Relaxed structures: In3TeSeS

One point defect at a time was put into In3TeSeS: Te-on-S antisite (site 1 of 2); S-on-Se antisite (site 2 of 2). The perfect cell has 36 atoms. Its lattice was held, and the atoms relaxed.

A neutral Te-on-S antisite (site 1 of 2) in In3TeSeS (Cm), 36-atom cell, relaxed in PBE+D3(BJ):
36
Lattice="-9.8646 0 0 -4.5671 6.12 9.1503 4.5671 6.12 -9.1503" pbc="T T T"
Te -2.881 6.114 -7.877
In 2.18 6.139 -7.672
In -3.568 4.08 -6.043
In -3.592 8.128 -6.034
S 2.319 6.072 -5.113
In -6.012 4.08 -4.698
Se -1.283 4.08 -4.668
In -6.013 8.068 -4.66
Se -1.31 8.159 -4.655
In -1.87 2.049 -3.055
In -1.87 6.111 -3.055
S -5.868 4.08 -2.16
S -5.866 8.132 -2.129
In -4.335 2.047 -1.728
Se 0.44 2.022 -1.745
In -4.335 6.113 -1.728
Se 0.44 6.138 -1.745
In -4.369 10.2 -1.728
Se 0.359 10.2 -1.677
In -0.046 4.08 -0.131
In -0.07 8.133 -0.054
Te -4.327 2.036 1.099
Te -4.327 6.124 1.099
Te -4.284 10.2 1.119
Te -7.491 4.08 1.317
In -2.401 4.08 1.332
Te -7.448 8.166 1.273
In -2.387 8.141 1.479
In -8.159 6.152 3.117
S -2.248 8.207 4.037
Te -2.55 4.08 4.171
Se -5.877 6.121 4.495
In -10.58 6.212 4.49
In -6.477 4.08 6.093
S -10.433 6.147 7.021
In -4.637 6.147 9.096

A neutral S-on-Se antisite (site 2 of 2) in In3TeSeS (Cm), 36-atom cell, relaxed in PBE+D3(BJ):
36
Lattice="-9.8646 0 0 -4.5671 6.12 9.1503 4.5671 6.12 -9.1503" pbc="T T T"
Te -2.888 6.12 -7.869
In 2.196 6.12 -7.682
In -3.595 4.086 -6.044
In -3.595 8.154 -6.044
S 2.327 6.12 -5.121
In -6.035 4.083 -4.686
Se -1.32 4.069 -4.653
In -6.035 8.157 -4.686
Se -1.32 8.171 -4.653
In -1.896 6.12 -3.047
S -5.88 4.079 -2.149
S -5.88 8.161 -2.149
In -4.361 2.031 -1.722
Se 0.397 2.029 -1.745
In -4.358 6.12 -1.697
Se 0.412 6.12 -1.735
In -4.361 10.209 -1.722
Se 0.397 10.211 -1.745
In -0.059 4.077 -0.091
In -0.059 8.163 -0.091
Te -4.293 2.041 1.128
Te -4.293 10.199 1.128
Te -4.297 6.12 1.157
Te -7.46 4.085 1.298
Te -7.46 8.154 1.298
In -2.368 4.08 1.463
In -2.368 8.16 1.463
In -8.148 6.12 3.136
S -2.233 4.077 4.025
S -2.233 8.163 4.025
In -10.605 6.12 4.466
S -6.025 6.12 4.558
In -6.47 4.115 6.075
In -6.47 8.125 6.075
S -10.47 6.12 7.004
In -4.629 6.12 9.069
